Trigonal In2Al4As3Bi3 from first principles

This crystal was built from In2Al4As3Sb3 (P3m1; itself made from AlAs by substitution) by replacing Sb by Bi.

How was it computed?
The geometry is from r2SCAN (VASP, 450 eV cutoff) under symmetry constraints. Values from PBEsol (GPAW) and the machine-learned potential PET-OMAD-S+D3(BJ) follow a separate relaxation.

Computing times, on virtual CPUs of a shared AMD EPYC server
Method | k-points | One run
r2SCAN (VASP) | 7×7×1 | not given
PBEsol (GPAW) | 7×7×1 | 2.9 min on 2 CPUs
PET-OMAD-S+D3(BJ) | n/a | under 1 s on 1 CPU
One run is the wall time to compute the 12-atom cell from scratch, at fixed geometry with those k-points, plus any analysis of its bands, orbitals and charges, which differs between methods.

Where are the atoms?
The crystal is trigonal (P3m1). Its primitive cell in extended XYZ format, in Å:
12
Lattice="4.3431 0 0 -2.1716 3.7613 0 0 0 21.461" pbc="T T T"
Al 0 0 21.458
Al 0 2.508 3.74
Al 2.172 1.254 7.484
Al 0 2.508 14.128
As 0 0 8.141
As 0 2.508 11.68
As 2.172 1.254 14.805
In 0 0 10.804
In 2.172 1.254 17.444
Bi 0 2.508 0.99
Bi 2.172 1.254 4.73
Bi 0 0 18.726

What does the calculation predict?
Formation energy (eV/atom): r2SCAN gives −0.194, PBEsol gives −0.059, PET-OMAD-S+D3(BJ) gives 0.024
Volume per atom (Å³): r2SCAN gives 29.22, PBEsol gives 28.96, PET-OMAD-S+D3(BJ) gives 27.93
Bulk modulus (GPa): r2SCAN gives 52, PBEsol gives 51, PET-OMAD-S+D3(BJ) gives 52
Shear modulus (GPa): r2SCAN gives 27, PBEsol gives 25, PET-OMAD-S+D3(BJ) gives 21

It has no band gap in r2SCAN. VdW-DF2 in the program VASP disagrees on the volume per atom, giving 32.73 Å³. The hybrid HSE06 in the program VASP has no result, as it failed a test of convergence.

What is known of its stability?
At 0 K, PBEsol finds no imaginary vibration at the zone centre, though PET-OMAD-S+D3(BJ) finds a vibration that is very soft or unstable.